Relaxed structures: LaAlO3

One point defect at a time was put into LaAlO3: Al vacancy; La vacancy; Al-on-La antisite. The perfect cell has 40 atoms. Its lattice was held, and the atoms relaxed.

A neutral Al vacancy in LaAlO3 (I4/mcm), 40-atom cell, spin-polarized, relaxed in PBE (Quantum ESPRESSO):
{"group": "I4/m", "cell": {"a": 7.622, "c": 15.341}, "sites": [["Al", "2b", 0, 0, 0.5], ["Al", "4c", 0, 0.5, 0], ["Al", "4d", 0, 0.5, 0.25], ["Al", "4e", 0, 0, 0.2577], ["La", "16i", 0.2394, 0.7604, 0.1217], ["O", "4e", 0, 0, 0.136], ["O", "4e", 0, 0, 0.3778], ["O", "8g", 0, 0.5, 0.1261], ["O", "8h", 0.0343, 0.7371, 0], ["O", "8h", 0.0359, 0.7508, 0.5], ["O", "16i", 0.0343, 0.2512, 0.2529]]}

A neutral La vacancy in LaAlO3 (I4/mcm), 40-atom cell, spin-polarized, relaxed in PBE (Quantum ESPRESSO):
{"group": "I-4m2", "cell": {"a": 7.622, "c": 15.341}, "sites": [["Al", "16j", 0.2466, 0.2467, 0.3773], ["La", "2a", 0, 0, 0], ["La", "2c", 0, 0.5, 0.25], ["La", "2d", 0, 0.5, 0.75], ["La", "4e", 0, 0, 0.2535], ["La", "4f", 0, 0.5, 0.5], ["O", "8g", 0.2407, 0.2407, 0], ["O", "8h", 0.25, 0.25, 0.25], ["O", "8i", 0, 0.2469, 0.126], ["O", "8i", 0, 0.2496, 0.8741], ["O", "8i", 0, 0.2582, 0.6292], ["O", "8i", 0, 0.2606, 0.371]]}

A neutral Al-on-La antisite in LaAlO3 (I4/mcm), 40-atom cell, relaxed in PBE (Quantum ESPRESSO):
{"group": "I-4m2", "cell": {"a": 7.622, "c": 15.341}, "sites": [["Al", "2b", 0, 0, 0.5], ["Al", "16j", 0.2485, 0.2503, 0.1211], ["La", "2a", 0, 0, 0], ["La", "2c", 0, 0.5, 0.25], ["La", "2d", 0, 0.5, 0.75], ["La", "4e", 0, 0, 0.2541], ["La", "4f", 0, 0.5, 0.0004], ["O", "8g", 0.2295, 0.2295, 0], ["O", "8h", 0.2378, 0.2622, 0.75], ["O", "8i", 0, 0.1831, 0.5948], ["O", "8i", 0, 0.2105, 0.1325], ["O", "8i", 0, 0.2912, 0.3717], ["O", "8i", 0, 0.2995, 0.8742]]}
